Crystal record: TiNbRu4IrAl3 (Amm2)

TiNbRu4IrAl3 was derived from Ti2Ru4IrAl3 (Amm2; itself made from RuAl by substitution) by replacing 50% of the Ti by Nb in an ordered pattern.

Structure relaxed by r2SCAN in the program VASP. Also run on that structure: revPBE (GPAW). Relaxed separately: PBEsol (VASP) and the machine-learned potential PET-OMAD-S.

Computing times, on virtual CPUs of a shared server
Method | k-points | One run
r2SCAN (VASP) | 10×7×7 | not given
r2SCAN (GPAW) | 10×7×7 | 23 min on 8 CPUs
PBEsol (VASP) | 10×7×7 | not given
revPBE (GPAW) | 10×7×7 | 9.5 min on 6 CPUs
LAK (VASP) | 10×7×7 | not given
PET-OMAD-S | n/a | under 1 s on 1 CPU
One run is the wall time to compute the 10-atom cell from scratch, at fixed geometry with those k-points, plus any analysis of its bands, orbitals and charges, which differs between methods.

The density of states is a broadened average over interpolated bands, and can be 20% or more from the value at the Fermi level itself.

Property | r2SCAN | PBEsol | PET-OMAD-S | revPBE
Formation energy (eV/atom) | −0.794 | −0.692 | −0.705 | n/a
Volume per atom (Å³) | 14.16 | 13.96 | 13.93 | n/a
Bulk modulus (GPa) | n/a | n/a | 216 | n/a
Density of states within 0.4 eV of E_F (states/eV per atom) | 0.33 | 0.38 | n/a | 0.38

It has no band gap in r2SCAN.

At 0 K, PET-OMAD-S finds no imaginary vibration in a supercell of 80 atoms. Its r2SCAN energy of mixing from Ti2Ru4IrAl3 and Nb2Ru4IrAl3 in the Amm2 structure is −15 meV/atom.

The crystal is orthorhombic, Amm2 (No. 38), with a = 3.074 Å, b = 4.317 Å, c = 21.335 Å. Its sites are Al 2a (0, 0, 0.9953), 2a (0, 0, 0.4017), 2a (0, 0, 0.8045); Nb 2a (0, 0, 0.2065); Ti 2a (0, 0, 0.5929); Ru 2b (1/2, 0, 0.8999), 2b (1/2, 0, 0.3016), 2b (1/2, 0, 0.6979), 2b (1/2, 0, 0.5002); Ir 2b (1/2, 0, 0.0995).